Relaxed structures: HgZnSe2

One point defect at a time was put into HgZnSe2: Se vacancy (next to 1 Hg and 3 Zn); Se interstitial. The perfect cell has 32 atoms. Its lattice was held, and the atoms relaxed.

HgZnSe2 (Pmn21), relaxed in HSE06:
{"group": "Pmn2_1", "cell": {"a": 4.184, "b": 8.405, "c": 5.934}, "sites": [["Hg", "2a", 0, 0.8613, 0.9991], ["Se", "2a", 0, 0.1363, 0.2238], ["Se", "2a", 0, 0.6085, 0.2678], ["Zn", "2a", 0, 0.3823, 0.9987]]}

A neutral Se vacancy (next to 1 Hg and 3 Zn) in HgZnSe2 (Pmn21), 32-atom cell, relaxed in HSE06:
31
Lattice="-8.3689 0 -5.9342 8.3689 0 -5.9342 0 -8.4049 -5.9342" pbc="T T T"
Se -2.067 -7.383 -13.576
Se 2.067 -7.383 -13.576
Hg -4.291 -7.434 -12.107
Hg 4.291 -7.434 -12.107
Hg 0 -7.3 -11.876
Zn 0 -3.248 -11.854
Se 0 -1.057 -10.777
Se -4.108 -5.251 -10.373
Se 4.108 -5.251 -10.373
Se 0 -5.183 -10.316
Hg -1.988 -1.318 -9.153
Hg 1.988 -1.318 -9.153
Zn -2.07 -5.363 -8.922
Zn 2.07 -5.363 -8.922
Zn -5.812 -5.267 -8.663
Zn 5.812 -5.267 -8.663
Se -1.816 -7.254 -7.413
Se 1.816 -7.254 -7.413
Se -2.119 -3.348 -7.394
Se 2.119 -3.348 -7.394
Se -6.257 -3.295 -7.342
Se 6.257 -3.295 -7.342
Zn 0 -2.989 -6.251
Zn -4.174 -3.248 -5.92
Zn 4.174 -3.248 -5.92
Hg 0 -5.665 -4.843
Se -4.125 -1.193 -4.606
Se 0 -1.227 -4.608
Se 4.125 -1.193 -4.606
Hg -2.094 -1.003 -2.905
Hg 2.094 -1.003 -2.905

A neutral Se vacancy (next to 1 Hg and 3 Zn) in HgZnSe2 (Pmn21), 32-atom cell, relaxed in PBEsol:
31
Lattice="-8.2687 0 -5.8861 8.2687 0 -5.8861 0 -8.332 -5.8861" pbc="T T T"
Se -2.029 -7.33 -13.496
Se 2.029 -7.33 -13.496
Hg -4.244 -7.355 -12.041
Hg 4.244 -7.355 -12.041
Hg 0 -7.236 -11.767
Zn 0 -3.212 -11.762
Se 0 -1.013 -10.743
Se -4.054 -5.213 -10.289
Se 4.054 -5.213 -10.289
Se 0 -5.12 -10.227
Hg -1.952 -1.335 -9.09
Hg 1.952 -1.335 -9.09
Zn -2.044 -5.328 -8.841
Zn 2.044 -5.328 -8.841
Zn -5.782 -5.223 -8.626
Zn 5.782 -5.223 -8.626
Se -1.727 -7.179 -7.321
Se 1.727 -7.179 -7.321
Se -6.186 -3.277 -7.282
Se -2.098 -3.339 -7.328
Se 2.098 -3.339 -7.328
Se 6.186 -3.277 -7.282
Zn 0 -3.006 -6.176
Zn -4.129 -3.232 -5.871
Zn 4.129 -3.232 -5.871
Hg 0 -5.476 -4.676
Se -4.067 -1.182 -4.585
Se 0 -1.23 -4.572
Se 4.067 -1.182 -4.585
Hg -2.07 -0.987 -2.863
Hg 2.07 -0.987 -2.863

A neutral Se vacancy (next to 1 Hg and 3 Zn) in HgZnSe2 (Pmn21), 32-atom cell, relaxed in r2SCAN:
31
Lattice="-8.3178 0 -5.9192 8.3178 0 -5.9192 0 -8.3963 -5.9192" pbc="T T T"
Se -2.027 -7.375 -13.586
Se 2.027 -7.375 -13.586
Hg -4.25 -7.434 -12.123
Hg 4.25 -7.434 -12.123
Hg 0 -7.29 -11.815
Zn 0 -3.248 -11.839
Se 0 -1.05 -10.802
Se -4.078 -5.25 -10.342
Se 0 -5.152 -10.28
Se 4.078 -5.25 -10.342
Hg -1.963 -1.364 -9.15
Hg 1.963 -1.364 -9.15
Zn -2.059 -5.356 -8.896
Zn 2.059 -5.356 -8.896
Zn -5.789 -5.262 -8.657
Zn 5.789 -5.262 -8.657
Se -1.77 -7.22 -7.378
Se 1.77 -7.22 -7.378
Se -2.108 -3.366 -7.36
Se 2.108 -3.366 -7.36
Se -6.217 -3.31 -7.323
Se 6.217 -3.31 -7.323
Zn 0 -3.002 -6.226
Zn -4.155 -3.261 -5.896
Zn 4.155 -3.261 -5.896
Hg 0 -5.494 -4.671
Se -4.087 -1.203 -4.614
Se 0 -1.247 -4.6
Se 4.087 -1.203 -4.614
Hg -2.086 -0.981 -2.87
Hg 2.086 -0.981 -2.87

A neutral Se interstitial in HgZnSe2 (Pmn21), 32-atom cell, relaxed in HSE06:
33
Lattice="-8.3689 0 -5.9342 8.3689 0 -5.9342 0 -8.4049 -5.9342" pbc="T T T"
Se -0.618 -6.282 -15.725
Se 1.993 -7.077 -13.483
Se -2.421 -7.357 -13.338
Hg -0.213 -7.218 -11.974
Hg 4.023 -7.211 -11.802
Zn -0.019 -3.345 -11.837
Hg -4.468 -7.138 -11.644
Se -0.061 -1.37 -10.427
Se -0.004 -5.196 -10.246
Se 3.978 -5.092 -10.224
Se -3.988 -4.985 -10.233
Hg 2.082 -0.923 -8.887
Zn -1.981 -5.166 -8.827
Zn 1.977 -5.131 -8.787
Zn -6.01 -4.968 -8.824
Hg -2.16 -1.216 -8.798
Zn 5.892 -5.226 -8.728
Se -2.376 -7.306 -7.694
Se 1.887 -7.196 -7.411
Se 2.13 -3.106 -7.372
Se 6.258 -3.284 -7.296
Se -6.297 -3.157 -7.25
Se -2.112 -3.316 -7.18
Hg -0.421 -7.778 -6.131
Zn 0.025 -2.952 -5.995
Zn -4.263 -3.191 -5.866
Zn 4.169 -3.126 -5.945
Se 0.943 -4.875 -4.861
Se -4.242 -1.123 -4.58
Se 4.165 -1.102 -4.561
Se 0.023 -1.015 -4.562
Hg -2.11 -1.258 -3.066
Hg 2.125 -0.98 -2.894

A neutral Se interstitial in HgZnSe2 (Pmn21), 32-atom cell, relaxed in PBEsol:
33
Lattice="-8.2687 0 -5.8861 8.2687 0 -5.8861 0 -8.332 -5.8861" pbc="T T T"
Se -0.597 -6.258 -15.534
Se 1.919 -6.97 -13.385
Se -2.439 -7.311 -13.279
Hg -0.289 -7.175 -11.861
Hg 3.924 -7.131 -11.716
Zn -0.002 -3.337 -11.749
Hg -4.447 -7.044 -11.538
Se -0.011 -1.379 -10.35
Se 0.018 -5.159 -10.162
Se 3.929 -5.03 -10.135
Se -3.911 -4.912 -10.144
Zn -5.931 -4.899 -8.782
Hg 2.118 -0.872 -8.806
Zn 5.82 -5.167 -8.662
Zn -1.924 -5.115 -8.745
Zn 1.966 -5.092 -8.696
Hg -2.088 -1.262 -8.733
Se -2.408 -7.248 -7.696
Se 1.794 -7.104 -7.308
Se 2.104 -3.074 -7.317
Se 6.187 -3.272 -7.214
Se -6.224 -3.121 -7.211
Se -2.086 -3.316 -7.093
Hg -0.569 -7.726 -6.032
Zn 4.106 -3.093 -5.9
Zn 0.031 -2.942 -5.934
Zn -4.232 -3.166 -5.824
Se 0.961 -4.876 -4.876
Se -4.149 -1.109 -4.57
Se 4.145 -1.084 -4.541
Se 0.08 -1.017 -4.534
Hg -2.026 -1.293 -3.046
Hg 2.164 -0.901 -2.839

A neutral Se interstitial in HgZnSe2 (Pmn21), 32-atom cell, relaxed in r2SCAN:
33
Lattice="-8.3178 0 -5.9192 8.3178 0 -5.9192 0 -8.3963 -5.9192" pbc="T T T"
Se -0.658 -6.298 -15.694
Se 1.931 -7.005 -13.43
Se -2.505 -7.383 -13.336
Hg -0.342 -7.219 -11.938
Hg 3.986 -7.153 -11.775
Zn 0.005 -3.354 -11.806
Hg -4.516 -7.076 -11.566
Se 0.025 -1.391 -10.401
Se -0.001 -5.192 -10.219
Se 3.951 -5.053 -10.179
Se -3.95 -4.93 -10.186
Zn -1.948 -5.16 -8.782
Zn 1.964 -5.13 -8.759
Zn -5.981 -4.942 -8.816
Hg -2.073 -1.277 -8.783
Hg 2.178 -0.845 -8.803
Zn 5.846 -5.236 -8.683
Se -2.416 -7.322 -7.766
Se 1.809 -7.156 -7.37
Se 2.125 -3.102 -7.368
Se 6.232 -3.314 -7.256
Se -6.256 -3.144 -7.249
Se -2.091 -3.345 -7.124
Hg -0.576 -7.866 -6.111
Zn 0.049 -2.956 -5.979
Zn -4.258 -3.185 -5.852
Zn 4.136 -3.114 -5.939
Se 0.917 -4.891 -4.852
Se -4.176 -1.119 -4.597
Se 4.195 -1.089 -4.588
Se 0.105 -1.016 -4.579
Hg -2.013 -1.359 -3.109
Hg 2.225 -0.902 -2.858
